Relaxed structures: Cu2SSe

In Cu2SSe, every S atom was replaced by O or Te. Each began in the structure of Cu2SSe, and the atoms and the lattice relaxed within its symmetry.

Cu2SSe (P3m1), unstable to distortion according to a learned potential, relaxed in PBEsol (VASP):
{"group": "P3m1", "cell": {"a": 3.825, "c": 16.798}, "sites": [["Cu", "1b", "1/3", "2/3", 0.1048], ["Cu", "1b", "1/3", "2/3", 0.3772], ["Cu", "1b", "1/3", "2/3", 0.7618], ["Cu", "1c", "2/3", "1/3", 0.2582], ["Cu", "1c", "2/3", "1/3", 0.6165], ["Cu", "1c", "2/3", "1/3", 0.8862], ["S", "1a", 0, 0, 0.0694], ["S", "1b", "1/3", "2/3", 0.2425], ["S", "1c", "2/3", "1/3", 0.7513], ["Se", "1a", 0, 0, 0.4274], ["Se", "1a", 0, 0, 0.5697], ["Se", "1a", 0, 0, 0.935]]}

Cu2OSe (P3m1), unstable to distortion according to a learned potential, relaxed in PBEsol (VASP):
{"group": "P3m1", "cell": {"a": 3.564, "c": 16.017}, "sites": [["Cu", "1b", "1/3", "2/3", 0.1077], ["Cu", "1b", "1/3", "2/3", 0.3517], ["Cu", "1b", "1/3", "2/3", 0.7639], ["Cu", "1c", "2/3", "1/3", 0.2334], ["Cu", "1c", "2/3", "1/3", 0.644], ["Cu", "1c", "2/3", "1/3", 0.887], ["O", "1a", 0, 0, 0.0671], ["O", "1b", "1/3", "2/3", 0.231], ["O", "1c", "2/3", "1/3", 0.7653], ["Se", "1a", 0, 0, 0.4238], ["Se", "1a", 0, 0, 0.5731], ["Se", "1a", 0, 0, 0.952]]}

Cu2TeSe (P3m1), relaxed in PBEsol (VASP):
{"group": "P3m1", "cell": {"a": 3.997, "c": 18.168}, "sites": [["Cu", "1b", "1/3", "2/3", 0.1061], ["Cu", "1b", "1/3", "2/3", 0.3873], ["Cu", "1b", "1/3", "2/3", 0.7935], ["Cu", "1c", "2/3", "1/3", 0.3051], ["Cu", "1c", "2/3", "1/3", 0.5914], ["Cu", "1c", "2/3", "1/3", 0.8756], ["Se", "1a", 0, 0, 0.4252], ["Se", "1a", 0, 0, 0.5623], ["Se", "1a", 0, 0, 0.915], ["Te", "1a", 0, 0, 0.0611], ["Te", "1b", "1/3", "2/3", 0.2443], ["Te", "1c", "2/3", "1/3", 0.7331]]}
